Na6MgSn2 (C2/m)

The starting structure is a calculated one, made by putting other elements into a structure from the Materials Project or the Crystallography Open Database and relaxing it with the learned potential PET-OMat.

Our DFT code relaxed the cell in r2SCAN, with our DFT code's soft PAW datasets, plane waves to 500 eV, Gaussian smearing of 0.1 eV. That geometry also served for SOGGA (VASP). A copy was also relaxed with PBEsol (our DFT code) and the machine-learned potential MACE-MPA-0.

Computing times, on virtual CPUs of a shared AMD EPYC server
Method | k-points | One run
r2SCAN (our DFT code) | 7×7×4 | 96 s on 1 CPU
r2SCAN (VASP) | 7×7×4 | not given
PBEsol (our DFT code) | 7×7×4 | 76 s on 1 CPU
SOGGA (VASP) | 7×7×4 | not given
r2SCAN+SOC (our DFT code) | 7×7×4 | 1.8 min on 2 CPUs
HSE06 (our DFT code) | 7×7×4 | 76 s on 8 CPUs
MACE-MPA-0 | n/a | under 1 s on 1 CPU
One run is the wall time to compute the 9-atom cell from scratch, at fixed geometry with those k-points, plus any analysis of its bands, orbitals and charges, which differs between methods.

SOGGA is a GGA for solids, which keeps the gradient expansion to second order. The density of states is a broadened average over interpolated bands, and can be 20% or more from the value at the Fermi level itself.

The crystal is monoclinic (C2/m). Its primitive cell in fractional coordinates:
a, b, c = 5.906, 5.906, 9.373 Å; α, β, γ = 95.7°, 95.7°, 55.4°
Na 0.1753 0.1753 0.593
Na 0.8247 0.8247 0.407
Na 0.2985 0.2985 0.9311
Na 0.7015 0.7015 0.0689
Na 0.4782 0.4782 0.282
Na 0.5218 0.5218 0.718
Mg 0 0 0
Sn 0.1597 0.1597 0.2534
Sn 0.8403 0.8403 0.7466

Property | r2SCAN | PBEsol | MACE-MPA-0 | SOGGA
Formation energy (eV/atom) | −0.205 | −0.151 | −0.146 | n/a
Volume per atom (Å³) | 29.71 | 29.19 | 29.69 | n/a
Bulk modulus (GPa) | n/a | 16 | 16 | n/a
Density of states at E_F (states/eV per atom) | 0.05 | 0.12 | n/a | 0.13
Shear modulus (GPa) | n/a | 9 | 8 | n/a
Debye temperature from elasticity (K) | n/a | 201 | 190 | n/a
Highest phonon at Γ (cm⁻¹) | n/a | 302 | 283 | n/a

It has no band gap in r2SCAN, and the states at the Fermi level are mainly Sn p. It has none in HSE06 either.

At 0 K, PBEsol finds no imaginary vibration at the zone centre.